Relaxed structures: H2FePO5

The amount of N in H2FePO5 was varied, by putting it in place of one O atom (next to 2 H) in cells of 54, 36 and 18 atoms. In each cell the atoms and the lattice relaxed.

N substituting for O (next to 2 H) in H2FePO5 (C2/c), 5% N, spin-polarized, not the ground state, relaxed in HSE06:
36
Lattice="-6.7019 0 0.0332 0.2772 -3.9295 6.7263 0.2772 3.9295 6.7263" pbc="T T T"
O -5.218 -0.263 0.988
H -0.035 0.341 1.377
P -4.144 0.622 1.667
O -0.775 0.92 1.715
H -1.533 0.34 2.016
O -3.063 -0.272 2.319
O -4.847 1.458 2.733
Fe -3.198 -1.947 3.358
Fe -6.534 1.955 3.458
O -4.948 -1.519 4.034
O -0.03 0.235 4.38
H -1.543 -0.308 4.747
O -2.305 -0.881 5.057
P -5.656 -0.658 5.074
H -3.068 -0.308 5.367
O -4.58 0.235 5.734
O -3.064 2.446 6.044
O -6.365 -1.519 6.114
Fe -4.778 1.955 6.69
Fe -1.412 -1.947 6.756
O -3.178 -2.391 7.391
O 0.236 1.458 7.381
O -1.547 -0.272 7.795
H -3.078 0.34 8.099
P -0.467 0.622 8.447
O -3.835 0.92 8.399
H -4.576 0.341 8.737
O -6.094 -0.263 9.16
O -1.156 1.538 9.45
O -1.27 -1.484 10.796
O -3.041 0.284 11.04
H -4.639 -0.35 11.413
N -5.379 -0.967 11.8
P -2.028 -0.594 11.783
H -6.12 -0.35 12.187
O -1.015 0.284 12.527

N substituting for O (next to 2 H) in H2FePO5 (C2/c), 10% N, spin-polarized, not the ground state, relaxed in HSE06:
18
Lattice="3.3804 -3.9298 -0.0403 3.3804 3.9298 -0.0403 -3.1475 0 6.6976" pbc="T T T"
O 3.303 1.516 0.609
O 1.521 -0.253 0.956
H -0.049 0.356 1.346
O 2.593 -2.991 1.634
P 2.593 0.638 1.634
H 5.236 0.356 1.922
O 3.666 -0.253 2.312
O 1.884 1.516 2.659
Fe 0.159 1.974 3.371
O 1.801 -1.527 4.003
O 0.014 0.235 4.234
H -1.613 -0.329 4.643
P 1.02 -0.65 4.983
N 1.02 2.989 4.983
H 3.652 -0.329 5.323
O 2.026 0.235 5.731
O 0.239 -1.527 5.962
Fe 1.881 1.974 6.595

N substituting for O (next to 2 H) in H2FePO5 (C2/c), 10% N, spin-polarized, not the ground state, relaxed in PBEsol:
18
Lattice="3.3181 -3.9789 -0.0406 3.3181 3.9789 -0.0406 -3.0907 0 6.6275" pbc="T T T"
O 3.225 1.564 0.566
O 1.441 -0.221 0.971
H -0.013 0.431 1.318
O 2.545 -2.948 1.616
P 2.545 0.66 1.616
H 5.104 0.431 1.915
O 3.65 -0.221 2.262
O 1.866 1.564 2.667
Fe 0.166 2.025 3.358
O 1.76 -1.535 3.923
O -0.032 0.226 4.182
H -1.57 -0.474 4.576
P 1 -0.638 4.93
N 1 2.875 4.93
H 3.57 -0.474 5.284
O 2.032 0.226 5.679
O 0.24 -1.535 5.937
Fe 1.834 2.025 6.502

N substituting for O (next to 2 H) in H2FePO5 (C2/c), 10% N, spin-polarized, not the ground state, relaxed in r2SCAN:
18
Lattice="3.3775 -3.9199 -0.0506 3.3775 3.9199 -0.0506 -3.1659 0 6.636" pbc="T T T"
O 3.281 1.544 0.569
O 1.502 -0.228 0.948
H -0.058 0.39 1.317
O 2.586 -2.942 1.608
P 2.586 0.663 1.608
H 5.23 0.39 1.9
O 3.67 -0.228 2.269
O 1.891 1.544 2.647
Fe 0.158 1.993 3.353
O 1.778 -1.541 3.936
O -0.006 0.218 4.172
H -1.639 -0.397 4.587
P 1.003 -0.66 4.926
N 1.003 2.903 4.926
H 3.645 -0.397 5.265
O 2.012 0.218 5.681
O 0.228 -1.541 5.916
Fe 1.848 1.993 6.5

N substituting for O (next to 2 H) in H2FePO5 (C2/c), 10% N, spin-polarized, not the ground state, relaxed in r2SCAN+rVV10:
18
Lattice="3.367 -3.8982 -0.0607 3.367 3.8982 -0.0607 -3.1769 0 6.5892" pbc="T T T"
O 3.252 1.544 0.534
O 1.481 -0.225 0.942
H -0.058 0.377 1.301
O 2.573 -2.932 1.587
P 2.573 0.669 1.587
H 5.204 0.377 1.872
O 3.664 -0.225 2.231
O 1.894 1.544 2.639
Fe 0.145 1.981 3.321
O 1.746 -1.545 3.879
O -0.03 0.212 4.138
H -1.645 -0.379 4.551
P 0.984 -0.668 4.881
N 0.984 2.9 4.881
H 3.614 -0.379 5.212
O 1.999 0.212 5.624
O 0.222 -1.545 5.883
Fe 1.824 1.981 6.441
